Relaxed structures: Cu2ZnGeS4

In Cu2ZnGeS4, one Zn atom in 5 was replaced by Cr, Pd or Te. All runs used one cell of 40 atoms, in which the atoms and the lattice relaxed.

Cr substituting for Zn in Cu2ZnGeS4 (I-42m), 1 in 5, spin-polarized, relaxed in r2SCAN:
{"group": "I-4", "cell": {"a": 11.898, "c": 10.497}, "sites": [["Cr", "2a", 0, 0, 0], ["Cu", "2c", 0, 0.5, 0.25], ["Cu", "2d", 0, 0.5, 0.75], ["Cu", "8g", 0.0981, 0.7999, 0.2461], ["Cu", "8g", 0.0999, 0.8024, 0.7537], ["Ge", "2b", 0, 0, 0.5], ["Ge", "8g", 0.1014, 0.3063, 0.9992], ["S", "8g", 0.0458, 0.6509, 0.8726], ["S", "8g", 0.0487, 0.1438, 0.6293], ["S", "8g", 0.0501, 0.6505, 0.3721], ["S", "8g", 0.0533, 0.1604, 0.1217], ["S", "8g", 0.2449, 0.2538, 0.8714], ["Zn", "8g", 0.1025, 0.2977, 0.5012]]}

Cr substituting for Zn in Cu2ZnGeS4 (I-42m), 1 in 5, spin-polarized, relaxed in PBEsol:
{"group": "I-4", "cell": {"a": 11.829, "c": 10.398}, "sites": [["Cr", "2a", 0, 0, 0], ["Cu", "2c", 0, 0.5, 0.25], ["Cu", "2d", 0, 0.5, 0.75], ["Cu", "8g", 0.0976, 0.8006, 0.2453], ["Cu", "8g", 0.0999, 0.8027, 0.7543], ["Ge", "2b", 0, 0, 0.5], ["Ge", "8g", 0.1016, 0.3063, 0.9994], ["S", "8g", 0.047, 0.6505, 0.8712], ["S", "8g", 0.0489, 0.1449, 0.6311], ["S", "8g", 0.0491, 0.6514, 0.3695], ["S", "8g", 0.0524, 0.1569, 0.1214], ["S", "8g", 0.2462, 0.2533, 0.8691], ["Zn", "8g", 0.1024, 0.2975, 0.5009]]}

Cr substituting for Zn in Cu2ZnGeS4 (I-42m), 1 in 5, spin-polarized, relaxed in r2SCAN+rVV10:
{"group": "I-4", "cell": {"a": 11.856, "c": 10.447}, "sites": [["Cr", "2a", 0, 0, 0], ["Cu", "2c", 0, 0.5, 0.25], ["Cu", "2d", 0, 0.5, 0.75], ["Cu", "8g", 0.0982, 0.7999, 0.2458], ["Cu", "8g", 0.0997, 0.8027, 0.754], ["Ge", "2b", 0, 0, 0.5], ["Ge", "8g", 0.1014, 0.3067, 0.9991], ["S", "8g", 0.0461, 0.6508, 0.8724], ["S", "8g", 0.0488, 0.1439, 0.6296], ["S", "8g", 0.0497, 0.6507, 0.3718], ["S", "8g", 0.0532, 0.1603, 0.1217], ["S", "8g", 0.2451, 0.254, 0.871], ["Zn", "8g", 0.1027, 0.2975, 0.5012]]}

Pd substituting for Zn in Cu2ZnGeS4 (I-42m), 1 in 5, relaxed in r2SCAN:
{"group": "I-4", "cell": {"a": 11.911, "c": 10.456}, "sites": [["Cu", "2c", 0, 0.5, 0.25], ["Cu", "2d", 0, 0.5, 0.75], ["Cu", "8g", 0.0957, 0.7992, 0.2445], ["Cu", "8g", 0.1021, 0.8034, 0.7548], ["Ge", "2b", 0, 0, 0.5], ["Ge", "8g", 0.101, 0.3061, 0.0005], ["Pd", "2a", 0, 0, 0], ["S", "8g", 0.0458, 0.651, 0.8724], ["S", "8g", 0.0485, 0.1432, 0.6304], ["S", "8g", 0.0489, 0.6509, 0.372], ["S", "8g", 0.0535, 0.1599, 0.1207], ["S", "8g", 0.2446, 0.2534, 0.8714], ["Zn", "8g", 0.1031, 0.2972, 0.5021]]}

Pd substituting for Zn in Cu2ZnGeS4 (I-42m), 1 in 5, relaxed in PBEsol:
{"group": "I-4", "cell": {"a": 11.843, "c": 10.368}, "sites": [["Cu", "2c", 0, 0.5, 0.25], ["Cu", "2d", 0, 0.5, 0.75], ["Cu", "8g", 0.0961, 0.7995, 0.2448], ["Cu", "8g", 0.102, 0.8028, 0.7541], ["Ge", "2b", 0, 0, 0.5], ["Ge", "8g", 0.1008, 0.3057, 0.0013], ["Pd", "2a", 0, 0, 0], ["S", "8g", 0.047, 0.6509, 0.8708], ["S", "8g", 0.0477, 0.6515, 0.3698], ["S", "8g", 0.0487, 0.1444, 0.6323], ["S", "8g", 0.0528, 0.1574, 0.1223], ["S", "8g", 0.2454, 0.2526, 0.8698], ["Zn", "8g", 0.103, 0.2971, 0.5022]]}

Pd substituting for Zn in Cu2ZnGeS4 (I-42m), 1 in 5, relaxed in r2SCAN+rVV10:
{"group": "I-4", "cell": {"a": 11.868, "c": 10.405}, "sites": [["Cu", "2c", 0, 0.5, 0.25], ["Cu", "2d", 0, 0.5, 0.75], ["Cu", "8g", 0.0958, 0.7992, 0.2443], ["Cu", "8g", 0.1019, 0.8035, 0.7548], ["Ge", "2b", 0, 0, 0.5], ["Ge", "8g", 0.101, 0.3064, 0.0005], ["Pd", "2a", 0, 0, 0], ["S", "8g", 0.0461, 0.651, 0.8721], ["S", "8g", 0.0484, 0.6511, 0.3717], ["S", "8g", 0.0486, 0.1433, 0.6308], ["S", "8g", 0.0534, 0.1598, 0.1207], ["S", "8g", 0.2447, 0.2535, 0.871], ["Zn", "8g", 0.1033, 0.297, 0.5023]]}

Te substituting for Zn in Cu2ZnGeS4 (I-42m), 1 in 5, relaxed in r2SCAN:
40
Lattice="-2.6846 8.0663 -5.2507 8.0789 2.7092 -5.2319 2.6592 -8.0808 -5.2601" pbc="T T T"
Cu 8.098 -0.022 -13.07
Cu 5.358 2.755 -13.059
S 6.821 4.027 -11.858
S 6.664 -1.312 -11.807
S 3.949 1.452 -11.81
Ge 7.962 -2.596 -10.487
Zn 5.323 0.096 -10.473
Zn 5.476 5.446 -10.515
Ge 2.719 2.803 -10.434
S 6.756 -3.991 -9.166
S 9.34 -1.405 -9.164
S 6.767 1.438 -9.151
S 4.066 4.132 -9.203
S 4.02 -1.357 -9.129
S 1.571 1.58 -9.075
S 3.769 9.139 -8.967
Cu 5.39 -2.692 -7.858
Cu 2.697 0.027 -7.881
Cu 8.029 -0.018 -7.918
Cu 0.035 2.726 -7.9
Cu 5.297 2.703 -7.917
Cu 2.696 5.396 -7.86
S 6.465 4.329 -6.736
S -1.058 6.461 -6.722
S 4.069 -4.059 -6.588
S 1.288 -1.277 -6.616
S 6.692 -1.301 -6.581
S 4.103 1.276 -6.561
S 1.394 4.023 -6.561
Te 7.665 2.288 -5.493
Zn 2.611 -2.741 -5.29
Ge -0.004 0.007 -5.26
Ge 5.271 -0.144 -5.249
Zn 2.732 2.642 -5.221
Ge 0.179 5.354 -5.219
S 3.974 -1.39 -3.912
S 1.294 1.292 -3.892
S -1.237 4.13 -3.935
Cu 2.713 0.039 -2.59
Cu 0.034 2.725 -2.616

Te substituting for Zn in Cu2ZnGeS4 (I-42m), 1 in 5, relaxed in PBEsol:
40
Lattice="-2.6438 8.0221 -5.2049 8.0399 2.7157 -5.1962 2.6355 -8.0221 -5.2005" pbc="T T T"
Cu 8.087 -0.002 -12.949
Cu 5.34 2.784 -12.936
S 6.795 4.049 -11.778
S 6.65 -1.288 -11.719
S 3.956 1.465 -11.711
Ge 7.941 -2.574 -10.389
Zn 5.322 0.112 -10.381
Zn 5.46 5.438 -10.426
Ge 2.724 2.813 -10.334
S 6.704 -3.953 -9.068
S 9.307 -1.36 -9.063
S 6.743 1.446 -9.052
S 1.516 1.531 -9.056
S 4.075 4.137 -9.092
S 4.017 -1.308 -9.03
S 3.714 9.049 -8.782
Cu 5.368 -2.638 -7.787
Cu 8.013 0.022 -7.839
Cu 2.681 0.067 -7.819
Cu 0.065 2.702 -7.834
Cu 5.308 2.718 -7.841
Cu 2.693 5.389 -7.796
S 6.51 4.289 -6.691
S -1.069 6.49 -6.671
S 1.305 -1.26 -6.582
S 4.048 -3.995 -6.548
S 6.676 -1.269 -6.545
S 4.08 1.31 -6.543
S 1.399 4.01 -6.547
Te 7.587 2.254 -5.353
Zn 2.587 -2.718 -5.242
Ge 5.236 -0.12 -5.201
Ge 0.008 0.015 -5.211
Zn 2.72 2.647 -5.192
Ge 0.187 5.346 -5.186
S 3.925 -1.385 -3.863
S 1.314 1.311 -3.851
S -1.218 4.097 -3.889
Cu 2.709 0.057 -2.573
Cu 0.059 2.722 -2.599

Te substituting for Zn in Cu2ZnGeS4 (I-42m), 1 in 5, relaxed in r2SCAN+rVV10:
40
Lattice="-2.6623 8.0413 -5.2238 8.056 2.7125 -5.2097 2.6461 -8.0467 -5.2237" pbc="T T T"
Cu 8.086 -0.014 -12.999
Cu 5.355 2.768 -12.991
S 6.812 4.034 -11.804
S 6.65 -1.294 -11.741
S 3.951 1.467 -11.746
Zn 5.474 5.443 -10.465
Ge 7.941 -2.577 -10.426
Zn 5.316 0.113 -10.413
Ge 2.725 2.815 -10.379
S 4.07 4.137 -9.15
S 6.733 -3.968 -9.115
S 9.311 -1.381 -9.11
S 4.015 -1.334 -9.076
S 6.755 1.451 -9.098
S 1.557 1.573 -9.058
S 3.74 9.085 -8.889
Cu 8.017 0.009 -7.867
Cu 0.049 2.72 -7.861
Cu 5.294 2.711 -7.869
Cu 5.379 -2.665 -7.817
Cu 2.683 0.045 -7.845
Cu 2.695 5.39 -7.82
S 6.473 4.321 -6.701
S -1.05 6.467 -6.679
S 4.059 -4.025 -6.556
S 1.288 -1.265 -6.588
S 6.679 -1.282 -6.55
S 4.093 1.283 -6.536
S 1.399 4.015 -6.536
Te 7.625 2.278 -5.417
Zn 2.591 -2.731 -5.264
Ge 5.243 -0.146 -5.222
Ge 0.002 0.012 -5.231
Zn 2.727 2.637 -5.197
Ge 0.189 5.345 -5.196
S 3.946 -1.39 -3.89
S 1.299 1.294 -3.872
S -1.221 4.116 -3.915
Cu 2.711 0.049 -2.574
Cu 0.046 2.719 -2.602
